Relaxed structures: CaHI

The amount of Sr in a sheet of CaHI was varied, by putting it in place of one Ca atom in cells of 24 and 12 atoms. In each cell the atoms and the in-plane lattice relaxed.

A sheet of CaHI, relaxed in HSE06 (VASP):
6
Lattice="4.0133 0 0 0 4.0133 0 0 0 18.5821" pbc="T T F"
I 2.007 0 6.471
Ca 0 2.007 8.066
H 0 0 9.291
H 2.007 2.007 9.291
Ca 2.007 0 10.516
I 0 2.007 12.111

A sheet of CaHI, relaxed in PBEsol (GPAW):
6
Lattice="3.964 0 0 0 3.964 0 0 0 18.5821" pbc="T T F"
I 1.982 0 6.521
Ca 0 1.982 8.09
H 0 0 9.291
H 1.982 1.982 9.291
Ca 1.982 0 10.492
I 0 1.982 12.061

A sheet of CaHI, relaxed in r2SCAN (VASP):
6
Lattice="4.0155 0 0 0 4.0155 0 0 0 18.5821" pbc="T T F"
I 2.008 0 6.468
Ca 0 2.008 8.065
H 0 0 9.291
H 2.008 2.008 9.291
Ca 2.008 0 10.518
I 0 2.008 12.114

A sheet of CaHI, relaxed in LDA (VASP):
6
Lattice="3.9096 0 0 0 3.9096 0 0 0 18.5821" pbc="T T F"
I 1.955 0 6.577
Ca 0 1.955 8.112
H 0 0 9.291
H 1.955 1.955 9.291
Ca 1.955 0 10.47
I 0 1.955 12.006

A sheet of CaHI, relaxed in SCAN (VASP):
6
Lattice="4.0052 0 0 0 4.0052 0 0 0 18.5821" pbc="T T F"
I 2.003 0 6.469
Ca 0 2.003 8.067
H 0 0 9.291
H 2.003 2.003 9.291
Ca 2.003 0 10.515
I 0 2.003 12.113

A sheet of CaHI, relaxed in HSE12 (VASP):
6
Lattice="4.0092 0 0 0 4.0092 0 0 0 18.5821" pbc="T T F"
I 2.005 0 6.472
Ca 0 2.005 8.065
H 0 0 9.291
H 2.005 2.005 9.291
Ca 2.005 0 10.517
I 0 2.005 12.11

Sr substituting for Ca in a sheet of CaHI, 12.5% Sr, relaxed in HSE06 (VASP):
24
Lattice="8.0925 0 0 0 8.0925 0 0 0 18.5821" pbc="T T F"
I 2.065 4.088 6.445
I 6.027 4.088 6.445
I 2.065 8.051 6.445
I 6.027 8.051 6.445
Sr 0 2.023 7.97
Ca 4.046 2.023 8.077
Ca 0 6.069 8.077
Ca 4.046 6.069 8.09
H 2.086 2.023 9.314
H 6.006 2.023 9.314
H 0 4.109 9.314
H 4.046 4.053 9.3
H 2.03 6.069 9.3
H 6.062 6.069 9.3
H 0 8.029 9.314
H 4.046 8.086 9.3
Ca 2.032 4.055 10.527
Ca 6.061 4.055 10.527
Ca 2.032 8.084 10.527
Ca 6.061 8.084 10.527
I 0 2.023 12.067
I 4.046 2.023 12.122
I 0 6.069 12.122
I 4.046 6.069 12.114

Sr substituting for Ca in a sheet of CaHI, 12.5% Sr, relaxed in PBEsol (GPAW):
24
Lattice="7.9946 0 0 0 7.9946 0 0 0 18.5821" pbc="T T F"
I 2.042 4.041 6.495
I 5.953 4.041 6.495
I 2.042 7.951 6.495
I 5.953 7.951 6.495
Sr 0 1.999 8.003
Ca 3.997 1.999 8.095
Ca 0 5.996 8.095
Ca 3.997 5.996 8.114
H 2.065 1.999 9.318
H 5.929 1.999 9.318
H 3.997 4.002 9.299
H 0 4.064 9.318
H 2.004 5.996 9.299
H 5.991 5.996 9.299
H 0 7.928 9.318
H 3.997 7.99 9.299
Ca 2.008 4.007 10.503
Ca 5.987 4.007 10.503
Ca 2.008 7.985 10.503
Ca 5.987 7.985 10.503
I 0 1.999 12.012
I 3.997 1.999 12.072
I 0 5.996 12.072
I 3.997 5.996 12.062

Sr substituting for Ca in a sheet of CaHI, 12.5% Sr, relaxed in r2SCAN (VASP):
24
Lattice="8.0985 0 0 0 8.0985 0 0 0 18.5821" pbc="T T F"
I 2.065 4.09 6.44
I 6.033 4.09 6.44
I 2.065 8.058 6.44
I 6.033 8.058 6.44
Sr 0 2.025 7.978
Ca 4.049 2.025 8.073
Ca 0 6.074 8.073
Ca 4.049 6.074 8.084
H 2.093 2.025 9.316
H 6.005 2.025 9.316
H 0 4.118 9.316
H 4.049 4.057 9.299
H 2.033 6.074 9.299
H 6.066 6.074 9.299
H 0 8.03 9.316
H 4.049 8.09 9.299
Ca 2.035 4.06 10.529
Ca 6.063 4.06 10.529
Ca 2.035 8.088 10.529
Ca 6.063 8.088 10.529
I 0 2.025 12.064
I 4.049 2.025 12.128
I 0 6.074 12.128
I 4.049 6.074 12.119

Sr substituting for Ca in a sheet of CaHI, 12.5% Sr, relaxed in LDA (VASP):
24
Lattice="7.8865 0 0 0 7.8865 0 0 0 18.5821" pbc="T T F"
I 2.017 3.988 6.548
I 5.87 3.988 6.548
I 2.017 7.842 6.548
I 5.87 7.842 6.548
Sr 0 1.972 8.034
Ca 3.943 1.972 8.113
Ca 0 5.915 8.113
Ca 3.943 5.915 8.137
H 2.043 1.972 9.321
H 5.844 1.972 9.321
H 3.943 3.947 9.298
H 0 4.014 9.321
H 1.975 5.915 9.298
H 5.912 5.915 9.298
H 0 7.815 9.321
H 3.943 7.883 9.298
Ca 1.982 3.954 10.481
Ca 5.905 3.954 10.481
Ca 1.982 7.876 10.481
Ca 5.905 7.876 10.481
I 0 1.972 11.953
I 3.943 1.972 12.018
I 0 5.915 12.018
I 3.943 5.915 12.006

Sr substituting for Ca in a sheet of CaHI, 12.5% Sr, relaxed in SCAN (VASP):
24
Lattice="8.0847 0 0 0 8.0847 0 0 0 18.5821" pbc="T T F"
I 2.062 4.083 6.445
I 6.023 4.083 6.445
I 2.062 8.044 6.445
I 6.023 8.044 6.445
Sr 0 2.021 7.987
Ca 4.042 2.021 8.076
Ca 0 6.064 8.076
Ca 4.042 6.064 8.081
H 2.09 2.021 9.317
H 5.994 2.021 9.317
H 0 4.112 9.317
H 4.042 4.054 9.298
H 2.032 6.064 9.298
H 6.052 6.064 9.298
H 0 8.015 9.317
H 4.042 8.074 9.298
Ca 2.038 4.059 10.526
Ca 6.047 4.059 10.526
Ca 2.038 8.068 10.526
Ca 6.047 8.068 10.526
I 0 2.021 12.053
I 4.042 2.021 12.122
I 0 6.064 12.122
I 4.042 6.064 12.121

Sr substituting for Ca in a sheet of CaHI, 12.5% Sr, relaxed in HSE12 (VASP):
24
Lattice="8.0871 0 0 0 8.0871 0 0 0 18.5821" pbc="T T F"
I 2.063 4.085 6.448
I 6.024 4.085 6.448
I 2.063 8.046 6.448
I 6.024 8.046 6.448
Sr 0 2.022 7.97
Ca 4.044 2.022 8.076
Ca 0 6.065 8.076
Ca 4.044 6.065 8.088
H 2.084 2.022 9.314
H 6.003 2.022 9.314
H 0 4.106 9.314
H 4.044 4.051 9.3
H 2.029 6.065 9.3
H 6.058 6.065 9.3
H 0 8.024 9.314
H 4.044 8.08 9.3
Ca 2.031 4.052 10.528
Ca 6.056 4.052 10.528
Ca 2.031 8.078 10.528
Ca 6.056 8.078 10.528
I 0 2.022 12.065
I 4.044 2.022 12.12
I 0 6.065 12.12
I 4.044 6.065 12.112

Sr substituting for Ca in a sheet of CaHI, 25% Sr, relaxed in HSE06 (VASP):
12
Lattice="-4.0768 4.0768 0 -4.0768 -4.0768 0 0 0 18.5821" pbc="T T F"
I -6.115 0 6.411
I -2.038 0 6.411
Sr -4.077 -2.038 7.996
Ca -4.077 2.038 8.089
H -4.077 0.058 9.324
H -6.057 2.038 9.324
H -2.097 2.038 9.324
H -4.077 4.019 9.324
Ca -6.115 0 10.54
Ca -2.038 0 10.54
I -4.077 -2.038 12.072
I -4.077 2.038 12.136

Sr substituting for Ca in a sheet of CaHI, 25% Sr, relaxed in PBEsol (GPAW):
12
Lattice="-4.0276 4.0276 0 -4.0276 -4.0276 0 0 0 18.5821" pbc="T T F"
I -6.041 0 6.459
I -2.014 0 6.459
Sr -4.028 -2.014 8.03
Ca -4.028 2.014 8.101
H -4.028 0.063 9.327
H -5.978 2.014 9.327
H -2.077 2.014 9.327
H -4.028 3.964 9.327
Ca -6.041 0 10.516
Ca -2.014 0 10.516
I -4.028 -2.014 12.017
I -4.028 2.014 12.086

Sr substituting for Ca in a sheet of CaHI, 25% Sr, relaxed in r2SCAN (VASP):
12
Lattice="-4.0798 4.0798 0 -4.0798 -4.0798 0 0 0 18.5821" pbc="T T F"
I -6.12 0 6.405
I -2.04 0 6.405
Sr -4.08 -2.04 7.999
Ca -4.08 2.04 8.083
H -4.08 0.062 9.325
H -6.058 2.04 9.325
H -2.102 2.04 9.325
H -4.08 4.018 9.325
Ca -6.12 0 10.542
Ca -2.04 0 10.542
I -4.08 -2.04 12.073
I -4.08 2.04 12.144

Sr substituting for Ca in a sheet of CaHI, 25% Sr, relaxed in LDA (VASP):
12
Lattice="-3.9741 3.9741 0 -3.9741 -3.9741 0 0 0 18.5821" pbc="T T F"
I -5.961 0 6.509
I -1.987 0 6.509
Sr -3.974 -1.987 8.062
Ca -3.974 1.987 8.113
H -3.974 0.07 9.329
H -5.891 1.987 9.329
H -2.057 1.987 9.329
H -3.974 3.904 9.329
Ca -5.961 0 10.496
Ca -1.987 0 10.496
I -3.974 -1.987 11.957
I -3.974 1.987 12.034

Sr substituting for Ca in a sheet of CaHI, 25% Sr, relaxed in SCAN (VASP):
12
Lattice="-4.0749 4.0749 0 -4.0749 -4.0749 0 0 0 18.5821" pbc="T T F"
I -6.112 0 6.41
I -2.037 0 6.41
Sr -4.075 -2.037 8.006
Ca -4.075 2.037 8.081
H -4.075 0.061 9.325
H -6.052 2.037 9.325
H -2.098 2.037 9.325
H -4.075 4.014 9.325
Ca -6.112 0 10.541
Ca -2.037 0 10.541
I -4.075 -2.037 12.065
I -4.075 2.037 12.136

Sr substituting for Ca in a sheet of CaHI, 25% Sr, relaxed in HSE12 (VASP):
12
Lattice="-4.07 4.07 0 -4.07 -4.07 0 0 0 18.5821" pbc="T T F"
I -6.105 0 6.412
I -2.035 0 6.412
Sr -4.07 -2.035 7.995
Ca -4.07 2.035 8.085
H -4.07 0.057 9.324
H -6.048 2.035 9.324
H -2.092 2.035 9.324
H -4.07 4.013 9.324
Ca -6.105 0 10.542
Ca -2.035 0 10.542
I -4.07 -2.035 12.073
I -4.07 2.035 12.137
